Computed properties of Mg3PtO4 (Pm-3m)

This crystal was built from Mg3NiO4 (Pm-3m) by replacing Ni by Pt.

How was it computed?
The geometry is from r2SCAN (our DFT code, 500 eV cutoff) under symmetry constraints. Values from the hybrid HSE06 (our DFT code) and PBEsol (our DFT code) follow a separate relaxation.

Computing times, on virtual CPUs of a shared AMD EPYC server
Method | k-points | One run
r2SCAN (our DFT code) | 7×7×7 | 35 s on 1 CPU
r2SCAN (VASP) | 7×7×7 | not given
PBEsol (our DFT code) | 7×7×7 | 20 s on 1 CPU
LAK (VASP) | 7×7×7 | not given
mTASK (VASP) | 7×7×7 | not given
HSE06 (our DFT code) | 7×7×7 | 51 s on 12 CPUs
HSE06 (VASP) | 6×6×6 | not given
RPA@r2SCAN (VASP) | n/a | not given
One run is the wall time to compute the 16-atom cell from scratch, at fixed geometry with those k-points, plus any analysis of its bands, orbitals and charges, which differs between methods. HSE06 (VASP) takes its exact exchange from every second k-point along each axis. The RPA's time for a cell covers about twenty starts of its program, on the primitive cell and several k-meshes, which count as one run.

A machine-learned potential finds that this structure, once disturbed, distorts and gains at least 32 meV per atom. HSE06 tends to make a metal's bands too wide and its moments too large, so a GGA is often nearer to measurement. The density of states is a broadened average over interpolated bands, and can be 20% or more from the value at the Fermi level itself.

Where are the atoms?
data_Mg3PtO4
_symmetry_space_group_name_H-M 'Pm-3m'
_symmetry_Int_Tables_number 221
_cell_length_a 4.347
_cell_length_b 4.347
_cell_length_c 4.347
_cell_angle_alpha 90
_cell_angle_beta 90
_cell_angle_gamma 90
loop_
_atom_site_label
_atom_site_fract_x
_atom_site_fract_y
_atom_site_fract_z
O1 0.5 0.5 0.5
O2 0 0 0.5
Mg1 0 0.5 0.5
Pt1 0 0 0

What is known of its stability?
At 0 K, r2SCAN finds it unstable, with imaginary vibration at the zone centre (down to 68i cm⁻¹), though r2SCAN in the program VASP finds no imaginary vibration at the zone centre. The RPA's numerical error is about 5 meV per atom in a crystal with a clear gap and 15 in one without (40 in a magnetic metal), or at times three times that, so it doesn't resolve smaller differences. In RPA@r2SCAN (VASP), at the r2SCAN geometry, this crystal's formation energy from the elements is −2.103 eV/atom.

What does the calculation predict?
Formation energy (eV/atom): r2SCAN gives −2.067, HSE06 gives −1.889, PBEsol gives −1.930
Volume per atom (Å³): r2SCAN gives 10.27, HSE06 gives 10.20, PBEsol gives 10.24
Bulk modulus (GPa): HSE06 gives 181, PBEsol gives 174
Density of states within 0.4 eV of E_F (states/eV per atom): r2SCAN gives 0.12, HSE06 gives 0.10, PBEsol gives 0.12
Shear modulus (GPa): HSE06 gives 71, PBEsol gives 74
Debye temperature from elasticity (K): HSE06 gives 497, PBEsol gives 508

It has no band gap in r2SCAN, and the states at the Fermi level are mainly Pt d. It has none in HSE06 either.